Relaxed structures: La4RuGa2

One point defect at a time was put into La4RuGa2: Ru-on-La antisite (site 4 of 8); La vacancy (site 6 of 8). The perfect cell has 28 atoms. Its lattice was held, and the atoms relaxed.

La4RuGa2 (P1), relaxed in PBEsol:
28
Lattice="-1.5212 4.9869 -6.7914 -4.7035 2.7016 6.7926 8.0704 7.7307 0.012" pbc="T T T"
Ga 1.221 6.901 -5.757
La 4.027 12.456 -4.376
Ru 6.366 11.003 -4.12
La -0.377 5.613 -3.356
Ga 2.147 7.647 -3.243
Ga -0.227 8.815 -2.732
La 1.146 2.713 -1.559
Ga 2.11 5.526 -1.552
La 2.069 10.422 -1.552
Ga 3.033 13.236 -1.546
La -2.544 7.421 -1.162
La 4.603 7.442 -1.157
La 5.607 11.279 -1.241
Ru -0.512 5.395 -0.174
Ru 0.41 13.104 -0.168
La 0.034 0.057 0.003
La 0.957 7.766 0.009
Ga 3.665 9.624 1.041
La -4.312 4.977 1.476
La 2.835 4.998 1.482
La -0.736 3.622 1.779
La 0.187 11.331 1.785
La -1.6 7.448 2.41
Ru 0.74 5.994 2.666
La 2.068 8.336 3.442
Ga 4.591 10.37 3.555
Ga 2.217 11.537 4.066
La -0.019 6.271 5.544

A neutral Ru-on-La antisite (site 4 of 8) in La4RuGa2 (P1), 28-atom cell, relaxed in PBEsol (doubtful: a reported test of magnetic order or of stability may not show what is said of it):
28
Lattice="-1.5212 4.9869 -6.7914 -4.7035 2.7016 6.7926 8.0704 7.7307 0.012" pbc="T T T"
La 4.116 12.561 -4.487
Ru 6.273 11.14 -4.293
La -0.361 5.537 -3.61
Ga 2.112 7.563 -3.406
Ga -0.343 8.743 -2.717
La 2.128 10.295 -1.841
Ga 2.146 5.652 -1.632
La 1.057 2.833 -1.488
La 4.599 7.648 -1.254
La 5.563 11.29 -1.208
La -2.765 7.076 -1.131
Ru -0.308 5.273 -0.476
Ru 0.25 13.329 -0.123
La 0.755 7.739 0.099
Ga 2.774 12.512 0.156
Ga -3.078 9.544 0.838
Ga 3.511 10.018 1.036
La 2.784 4.95 1.399
La -0.824 3.697 1.732
La 0.092 11.328 1.705
Ru -3.856 5.31 2.121
La -2.026 6.895 2.299
Ru 0.847 5.985 2.722
Ga -3.394 2.999 3.322
La 2.411 8.368 3.691
Ga 2.311 11.665 3.757
La -0.025 6.368 5.356
La -4.522 2.657 6.567
